Relaxed structures: LaCoAs2

One point defect at a time was put into LaCoAs2: Co vacancy; As vacancy (4-fold site). The perfect cell has 32 atoms. Its lattice was held, and the atoms relaxed.

LaCoAs2 (I4/mmm), spin-polarized, relaxed in r2SCAN:
{"group": "I4/mmm", "cell": {"a": 4.053, "c": 19.844}, "sites": [["As", "4c", 0, 0.5, 0], ["As", "4e", 0, 0, 0.309], ["Co", "4d", 0, 0.5, 0.25], ["La", "4e", 0, 0, 0.1177]]}

LaCoAs2 (started in I4/mmm), spin-polarized, relaxed in PBEsol (doubtful: it relaxed to a cell whose proportions differ from the given one's by over 8%):
{"group": "C2/m", "cell": {"a": 5.557, "b": 5.557, "c": 10.45, "beta": 105.42}, "sites": [["As", "4e", 0.25, 0.25, 0], ["As", "4i", 0.188, 0.5, 0.3761], ["Co", "4h", 0, 0.2499, 0.5], ["La", "4i", 0.1179, 0, 0.2357]]}

A neutral Co vacancy in LaCoAs2 (I4/mmm), 32-atom cell, spin-polarized, relaxed in r2SCAN (doubtful: the cells may differ in a second way, such as a distortion that only some of them made, so their differences needn't come from the stated change):
{"group": "C2", "cell": {"a": 11.463, "b": 11.463, "c": 10.328, "beta": 106.11}, "sites": [["As", "4c", 0.095, 0.7497, 0.3813], ["As", "4c", 0.0957, 0.2477, 0.391], ["As", "4c", 0.1143, 0.1348, 0.0001], ["As", "4c", 0.115, 0.6364, 0.0008], ["As", "4c", 0.1151, 0.3641, 0.9982], ["As", "4c", 0.1157, 0.8659, 0.0013], ["As", "4c", 0.151, 0.0021, 0.6122], ["As", "4c", 0.1552, 0.5001, 0.6214], ["Co", "2b", 0, 0.3777, 0.5], ["Co", "2b", 0, 0.6241, 0.5], ["Co", "2b", 0, 0.873, 0.5], ["Co", "4c", 0.2475, 0.6243, 0.5], ["Co", "4c", 0.2494, 0.3757, 0.4971], ["La", "4c", 0.0595, 0.0005, 0.2429], ["La", "4c", 0.0607, 0.4988, 0.2378], ["La", "4c", 0.1885, 0.2488, 0.7564], ["La", "4c", 0.1914, 0.7512, 0.7612]]}

A neutral Co vacancy in LaCoAs2 (I4/mmm), 32-atom cell, spin-polarized, relaxed in PBEsol (doubtful: it relaxed to a cell whose proportions differ from the given one's by over 8%):
{"group": "C2", "cell": {"a": 11.114, "b": 11.114, "c": 10.45, "beta": 105.42}, "sites": [["As", "4c", 0.0928, 0.7497, 0.3725], ["As", "4c", 0.0935, 0.246, 0.39], ["As", "4c", 0.1248, 0.3746, 0.9986], ["As", "4c", 0.1249, 0.1248, 0.0002], ["As", "4c", 0.125, 0.875, 0.0013], ["As", "4c", 0.1254, 0.6253, 0.0004], ["As", "4c", 0.1485, 0.0041, 0.6098], ["As", "4c", 0.1567, 0.5003, 0.6278], ["Co", "2b", 0, 0.3824, 0.5], ["Co", "2b", 0, 0.625, 0.5], ["Co", "2b", 0, 0.8677, 0.5], ["Co", "4c", 0.2427, 0.625, 0.5001], ["Co", "4c", 0.2497, 0.875, 0.4987], ["La", "4c", 0.0588, 0.0008, 0.2389], ["La", "4c", 0.0607, 0.4985, 0.2358], ["La", "4c", 0.1893, 0.2489, 0.7608], ["La", "4c", 0.1925, 0.7517, 0.7643]]}

A neutral As vacancy (4-fold site) in LaCoAs2 (I4/mmm), 32-atom cell, spin-polarized, relaxed in r2SCAN:
31
Lattice="-8.1055 0 0 0 8.1055 0 -2.0264 2.0264 -9.922" pbc="T T T"
La -6.08 2.026 -7.587
La -6.08 6.08 -7.641
La -2.026 6.08 -7.587
La -2.026 2.026 -7.505
As -8.09 4.069 -6.254
As -4.069 8.09 -6.254
As -4.059 4.059 -6.179
As -8.099 8.099 -6.171
Co -4.102 1.994 -4.983
Co -8.056 2.061 -4.98
Co -1.994 4.102 -4.983
Co -2.061 8.056 -4.98
Co -6.091 4.34 -4.842
Co -7.814 6.064 -4.839
Co -4.34 6.091 -4.842
Co -6.064 7.814 -4.839
As -2.027 2.027 -3.852
As -6.078 2.026 -3.648
As -2.026 6.078 -3.648
La -8.118 4.04 -2.377
La -4.052 4.052 -2.389
La -8.107 8.107 -2.395
La -4.04 8.118 -2.377
As -2.009 0.166 -0.005
As -3.875 2.019 -0.031
As -0.166 2.009 -0.005
As -2.019 3.875 -0.031
As -6.09 4.234 -0.039
As -7.94 6.094 -0.012
As -4.234 6.09 -0.039
As -6.094 7.94 -0.012

A neutral As vacancy (4-fold site) in LaCoAs2 (I4/mmm), 32-atom cell, spin-polarized, relaxed in PBEsol (doubtful: it relaxed to a cell whose proportions differ from the given one's by over 8%):
31
Lattice="-7.859 0 0.0002 0 7.859 -0.0002 -1.9645 1.965 -10.0734" pbc="T T T"
La -5.894 1.965 -7.694
La -1.964 1.964 -7.689
La -5.895 5.895 -7.697
La -1.964 5.895 -7.694
As -7.848 3.941 -6.27
As -3.941 7.848 -6.27
As -3.949 3.949 -6.245
As -7.84 7.84 -6.245
Co -7.879 1.969 -5.024
Co -3.91 1.962 -5.025
Co -5.905 3.904 -5.035
Co -1.962 3.91 -5.025
Co -7.888 5.884 -5.035
Co -3.903 5.905 -5.035
Co -5.883 7.888 -5.035
Co -1.968 7.879 -5.025
As -5.893 1.966 -3.779
As -1.966 5.894 -3.779
As -1.966 1.966 -3.733
La -7.86 3.928 -2.392
La -3.932 3.932 -2.407
La -7.855 7.855 -2.413
La -3.928 7.86 -2.392
As -1.957 0.058 -0.02
As -3.868 1.968 -0.018
As -0.058 1.957 -0.02
As -1.968 3.868 -0.018
As -5.892 3.986 -0.017
As -7.801 5.901 -0.02
As -3.986 5.892 -0.017
As -5.901 7.801 -0.02
